Tetragonal Pb2IrO4 from first principles

This crystal was derived from Sr2IrO4 (I4/mmm) by replacing Sr by Pb.

We optimised the atoms and lattice with plane-wave r2SCAN in VASP, keeping the symmetry. We then ran the hybrid HSE06 (VASP) and RPA@r2SCAN (VASP) on the result. For comparison we relaxed it with PBEsol (GPAW).

Computing times, on virtual CPUs of a shared Intel Xeon server
Method | k-points | One run
r2SCAN (VASP) | 9×9×9 | not given
r2SCAN (GPAW) | 9×9×9 | 10 min on 8 CPUs
PBEsol (GPAW) | 9×9×9 | 3.9 min on 8 CPUs
LAK (VASP) | 9×9×9 | not given
OFR2 (VASP) | 9×9×9 | not given
HSE06 (VASP) | 8×8×8 | not given
M06-SX (VASP) | 8×8×8 | not given
RPA@r2SCAN (VASP) | n/a | not given
One run is the wall time to compute the 7-atom cell from scratch, at fixed geometry with those k-points, plus any analysis of its bands, orbitals and charges, which differs between methods. HSE06 (VASP) takes its exact exchange from every second k-point along each axis. M06-SX (VASP) takes its exact exchange from every second k-point along each axis. The RPA's time for a cell covers about twenty starts of its program, on the primitive cell and several k-meshes, which count as one run.

A machine-learned potential finds that this structure, once disturbed, distorts and gains at least 65 meV per atom. The RPA's numerical error is about 5 meV per atom in a crystal with a clear gap and 15 in one without, or at times three times that, so it doesn't resolve smaller differences. HSE06 tends to make a metal's bands too wide and its moments too large, so a GGA is often nearer to measurement. The density of states is a broadened average over interpolated bands, and can be 20% or more from the value at the Fermi level itself.

The crystal is tetragonal, I4/mmm (No. 139), with a = 3.950 Å, c = 12.851 Å. Its sites are O 4c (0, 1/2, 0), 4e (0, 0, 0.1594); Pb 4e (0, 0, 0.3501); Ir 2a (0, 0, 0).

Formation energy (eV/atom): r2SCAN gives −0.937, PBEsol gives −0.838, RPA@r2SCAN gives −0.877
Volume per atom (Å³): r2SCAN gives 14.32, PBEsol gives 13.94
Density of states at E_F (states/eV per atom): r2SCAN gives 0.50, HSE06 gives 0.24, PBEsol gives 0.51

It has no band gap in r2SCAN, and the states at the Fermi level are mainly Ir d and O p. It has none in HSE06 or M06-SX either. Local-orbital LDA in the program SIESTA disagrees on the formation energy, giving −1.177 eV/atom.

At 0 K, the machine-learned potential MACE-MPA-0 finds it unstable, with imaginary vibration at the zone centre (down to 79i cm⁻¹).